Relaxed structures: Sn4PtTe10

Hydrostatic pressure was applied to Sn4PtTe10. The atoms and the lattice relaxed at each pressure.

Sn4PtTe10 (P-3m1), at 2 GPa, relaxed in rev-vdW-DF2 (VASP):
{"group": "P-3m1", "cell": {"a": 4.185, "c": 28.428}, "sites": [["Pt", "1b", 0, 0, 0.5], ["Sn", "2c", 0, 0, 0.1027], ["Sn", "2c", 0, 0, 0.3092], ["Te", "2d", "1/3", "2/3", 0.1655], ["Te", "2d", "1/3", "2/3", 0.3723], ["Te", "2d", "1/3", "2/3", 0.5455], ["Te", "2d", "1/3", "2/3", 0.7537], ["Te", "2d", "1/3", "2/3", 0.9608]]}

Sn4PtTe10 (P-3m1), at 4 GPa, relaxed in rev-vdW-DF2 (VASP):
{"group": "P-3m1", "cell": {"a": 4.14, "c": 28.188}, "sites": [["Pt", "1b", 0, 0, 0.5], ["Sn", "2c", 0, 0, 0.1028], ["Sn", "2c", 0, 0, 0.3092], ["Te", "2d", "1/3", "2/3", 0.166], ["Te", "2d", "1/3", "2/3", 0.3726], ["Te", "2d", "1/3", "2/3", 0.5462], ["Te", "2d", "1/3", "2/3", 0.754], ["Te", "2d", "1/3", "2/3", 0.9609]]}

Sn4PtTe10 (P-3m1), at 6 GPa, relaxed in rev-vdW-DF2 (VASP):
{"group": "P-3m1", "cell": {"a": 4.099, "c": 28.005}, "sites": [["Pt", "1b", 0, 0, 0.5], ["Sn", "2c", 0, 0, 0.1029], ["Sn", "2c", 0, 0, 0.3092], ["Te", "2d", "1/3", "2/3", 0.1664], ["Te", "2d", "1/3", "2/3", 0.3729], ["Te", "2d", "1/3", "2/3", 0.5468], ["Te", "2d", "1/3", "2/3", 0.7541], ["Te", "2d", "1/3", "2/3", 0.961]]}

Sn4PtTe10 (P-3m1), at 8 GPa, relaxed in rev-vdW-DF2 (VASP):
{"group": "P-3m1", "cell": {"a": 4.061, "c": 27.864}, "sites": [["Pt", "1b", 0, 0, 0.5], ["Sn", "2c", 0, 0, 0.103], ["Sn", "2c", 0, 0, 0.3093], ["Te", "2d", "1/3", "2/3", 0.1667], ["Te", "2d", "1/3", "2/3", 0.3731], ["Te", "2d", "1/3", "2/3", 0.5473], ["Te", "2d", "1/3", "2/3", 0.7543], ["Te", "2d", "1/3", "2/3", 0.961]]}
